Trigonal Mg2Zn3SSe4 from first principles

This crystal was modelled from Cd2Zn3SSe4 (R3m; itself made from ZnSe by substitution) by replacing Cd by Mg.

Method
We optimised the atoms and lattice with plane-wave HSE06 in VASP, keeping the symmetry. We then ran r2SCAN+D3(BJ) (VASP) on the result. For comparison we relaxed it with r2SCAN (VASP) and the machine-learned potential MACE-MPA-0.

Computing times, on virtual CPUs of a shared Intel Xeon server
Method | k-points | One run
HSE06 (VASP) | 4×4×4 | 9.9 min on 16 CPUs
r2SCAN (VASP) | 8×8×8 | 3.6 min on 6 CPUs
HLE17 (VASP) | 8×8×8 | 9.6 min on 2 CPUs
r2SCAN+D3(BJ) (VASP) | 8×8×8 | 21 min on 2 CPUs
MACE-MPA-0 | n/a | under 1 s on 1 CPU
One run is the wall time to compute the 10-atom cell from scratch, at fixed geometry with those k-points, plus any analysis of its bands, orbitals and charges, which differs between methods. Semilocal runs correct the energies, forces and stresses of HSE06 (VASP) for a coarse k-mesh, and a single run's time leaves them out.

The formation energy's elemental references include the S8 molecule. The HSE06 k-mesh is coarse, which can put its gap about 0.05 eV off.

Structure
data_Mg2Zn3SSe4
_symmetry_space_group_name_H-M 'R3m'
_symmetry_Int_Tables_number 160
_cell_length_a 4.057
_cell_length_b 4.057
_cell_length_c 49.753
_cell_angle_alpha 90
_cell_angle_beta 90
_cell_angle_gamma 120
loop_
_atom_site_label
_atom_site_fract_x
_atom_site_fract_y
_atom_site_fract_z
S1 0 0 0.7513
Zn1 0 0 0.0012
Zn2 0 0 0.7986
Zn3 0 0 0.1979
Se1 0 0 0.351
Se2 0 0 0.1483
Se3 0 0 0.5477
Se4 0 0 0.9516
Mg1 0 0 0.4028
Mg2 0 0 0.5996

Stability
At 0 K, MACE-MPA-0 finds no imaginary vibration in a supercell of 40 atoms.

Properties
Property | Method and value
Band gap (eV) | HSE06 gives 2.74, r2SCAN gives 2.27, r2SCAN+D3(BJ) gives 2.22
Formation energy (eV/atom) | HSE06 gives −1.102, r2SCAN gives −1.119, MACE-MPA-0 gives −0.956
Volume per atom (Å³) | HSE06 gives 23.64, r2SCAN gives 23.39, MACE-MPA-0 gives 24.37
Bulk modulus (GPa) | MACE-MPA-0 gives 54
Harmonic-mean electron mass (m_e) | r2SCAN gives 0.160
Harmonic-mean hole mass (m_e) | r2SCAN gives 0.37

In HSE06 the gap is direct; the valence edge is mainly Se p; the conduction edge is mainly Zn s and Se s.